Relaxed structures: Pt2Cu

One point defect at a time was put into Pt2Cu: Pt-on-Cu antisite (next to 3 Cu and 9 Pt); Cu vacancy (next to 5 Cu and 7 Pt); Pt vacancy (site 1 of 4). The perfect cell has 36 atoms. Its lattice was held, and the atoms relaxed.

A neutral Pt-on-Cu antisite (next to 3 Cu and 9 Pt) in Pt2Cu (P3m1), 36-atom cell, relaxed in r2SCAN:
{"group": "R3", "cell": {"a": 9.427, "c": 19.963}, "sites": [["Cu", "3a", 0, 0, 0.2191], ["Cu", "3a", 0, 0, 0.5523], ["Cu", "9b", 0.0004, 0.8358, 0.1105], ["Cu", "9b", 0.1639, 0.1637, 0.4435], ["Cu", "9b", 0.1658, 0.6668, 0.4427], ["Pt", "3a", 0, 0, 0.8835], ["Pt", "9b", 0, 0.1655, 0.3346], ["Pt", "9b", 0.0002, 0.6662, 0.0006], ["Pt", "9b", 0.0002, 0.1658, 0.6679], ["Pt", "9b", 0.0003, 0.3343, 0.777], ["Pt", "9b", 0.0039, 0.5032, 0.2168], ["Pt", "9b", 0.1663, 0.8327, 0.2172], ["Pt", "9b", 0.1663, 0.0002, 0.0021], ["Pt", "9b", 0.1676, 0.8304, 0.8837]]}

A neutral Pt-on-Cu antisite (next to 3 Cu and 9 Pt) in Pt2Cu (P3m1), 36-atom cell, relaxed in PBEsol:
{"group": "R3", "cell": {"a": 9.377, "c": 19.84}, "sites": [["Cu", "3a", 0, 0, 0.2189], ["Cu", "3a", 0, 0, 0.5521], ["Cu", "9b", 0.0004, 0.8356, 0.1106], ["Cu", "9b", 0.1642, 0.1639, 0.4436], ["Cu", "9b", 0.1658, 0.6668, 0.4427], ["Pt", "3a", 0, 0, 0.8837], ["Pt", "9b", 0.0001, 0.1655, 0.3343], ["Pt", "9b", 0.0001, 0.3341, 0.7769], ["Pt", "9b", 0.0002, 0.1656, 0.6675], ["Pt", "9b", 0.0002, 0.6662, 0.0007], ["Pt", "9b", 0.0036, 0.5031, 0.2172], ["Pt", "9b", 0.1662, 0.8327, 0.2175], ["Pt", "9b", 0.1663, 0.0002, 0.0018], ["Pt", "9b", 0.1675, 0.8306, 0.884]]}

A neutral Cu vacancy (next to 5 Cu and 7 Pt) in Pt2Cu (P3m1), 36-atom cell, relaxed in r2SCAN:
35
Lattice="2.7213 4.7134 6.6542 -2.7213 4.7134 -6.6542 -5.4425 0 6.6542" pbc="T T T"
Pt -4.077 3.922 -2.325
Pt -1.359 3.942 -2.333
Pt -2.727 6.276 -2.321
Pt -4.074 2.36 0.036
Pt -1.365 2.352 0.02
Pt -8.159 4.712 -0.003
Pt -5.424 4.726 0.048
Pt -2.726 4.715 0.001
Pt 0.002 4.721 0.023
Pt -4.086 7.047 0.05
Pt -1.36 7.061 0.033
Cu -1.382 0.792 2.201
Cu -2.73 3.139 2.195
Pt -0.001 3.143 2.208
Pt -5.429 3.167 2.209
Cu -6.783 5.509 2.2
Cu -1.363 5.506 2.197
Pt -2.733 7.83 2.208
Cu 0 7.834 2.201
Pt -5.433 1.569 4.329
Pt -1.381 3.94 4.32
Pt 1.367 3.934 4.333
Pt -4.074 3.952 4.313
Pt -2.739 6.267 4.313
Pt -4.092 8.632 4.323
Cu -2.723 1.573 4.378
Cu -5.439 6.283 4.375
Cu -0.002 6.285 4.374
Pt -2.719 4.711 6.644
Pt -4.058 2.343 6.691
Pt -0.004 4.717 6.68
Pt -4.085 7.069 6.681
Cu -2.716 3.122 8.856
Cu -4.095 5.512 8.855
Cu -1.342 5.507 8.855

A neutral Cu vacancy (next to 5 Cu and 7 Pt) in Pt2Cu (P3m1), 36-atom cell, relaxed in PBEsol:
35
Lattice="2.707 4.6887 6.6132 -2.707 4.6887 -6.6132 -5.4141 0 6.6132" pbc="T T T"
Pt -4.055 3.903 -2.302
Pt -1.353 3.92 -2.311
Pt -2.711 6.243 -2.298
Pt -4.053 2.346 0.027
Pt -1.36 2.34 0.014
Pt -8.117 4.688 0.002
Pt -5.397 4.703 0.039
Pt -2.713 4.691 0.01
Pt 0.001 4.698 0.015
Pt -4.066 7.011 0.042
Pt -1.351 7.024 0.025
Cu -1.372 0.787 2.189
Cu -2.716 3.122 2.184
Pt 0 3.126 2.191
Pt -5.402 3.15 2.192
Cu -6.747 5.48 2.187
Cu -1.355 5.476 2.187
Pt -2.718 7.79 2.192
Cu 0 7.795 2.189
Pt -5.406 1.561 4.309
Cu -2.708 1.565 4.347
Pt -4.054 3.931 4.292
Pt -1.372 3.917 4.302
Pt 1.361 3.912 4.313
Cu -5.409 6.249 4.34
Pt -2.724 6.234 4.292
Cu -0.003 6.252 4.343
Pt -4.069 8.589 4.304
Pt -4.038 2.333 6.639
Pt -2.705 4.686 6.607
Pt -0.003 4.693 6.632
Pt -4.065 7.031 6.631
Cu -2.701 3.107 8.802
Cu -4.073 5.483 8.801
Cu -1.337 5.478 8.801

A neutral Pt vacancy (site 1 of 4) in Pt2Cu (P3m1), 36-atom cell, relaxed in r2SCAN:
{"group": "R3", "cell": {"a": 9.427, "c": 19.963}, "sites": [["Cu", "9b", 0.0002, 0.1679, 0.1095], ["Cu", "9b", 0.0009, 0.3342, 0.5533], ["Cu", "9b", 0.1641, 0.4971, 0.1098], ["Cu", "9b", 0.165, 0.4983, 0.4438], ["Pt", "3a", 0, 0, 0.3339], ["Pt", "3a", 0, 0, 0.6672], ["Pt", "9b", 0.0011, 0.8343, 0.5499], ["Pt", "9b", 0.0034, 0.6679, 0.7764], ["Pt", "9b", 0.0078, 0.5037, 0.6676], ["Pt", "9b", 0.1639, 0.1639, 0.8854], ["Pt", "9b", 0.165, 0.3336, 0.3344], ["Pt", "9b", 0.1664, 0.1651, 0.2171], ["Pt", "9b", 0.1688, 0.3404, 0.6672]]}

A neutral Pt vacancy (site 1 of 4) in Pt2Cu (P3m1), 36-atom cell, relaxed in PBEsol:
{"group": "R3", "cell": {"a": 9.377, "c": 19.84}, "sites": [["Cu", "9b", 0, 0.1684, 0.7772], ["Cu", "9b", 0.0001, 0.3327, 0.8863], ["Cu", "9b", 0.0003, 0.1673, 0.1094], ["Cu", "9b", 0.1644, 0.4972, 0.1099], ["Pt", "3a", 0, 0, 0.334], ["Pt", "3a", 0, 0, 0.6674], ["Pt", "9b", 0.0013, 0.8343, 0.5504], ["Pt", "9b", 0.0029, 0.6679, 0.7764], ["Pt", "9b", 0.0073, 0.5033, 0.6673], ["Pt", "9b", 0.1639, 0.1638, 0.8857], ["Pt", "9b", 0.165, 0.3335, 0.3341], ["Pt", "9b", 0.1665, 0.1652, 0.2174], ["Pt", "9b", 0.1686, 0.34, 0.667]]}
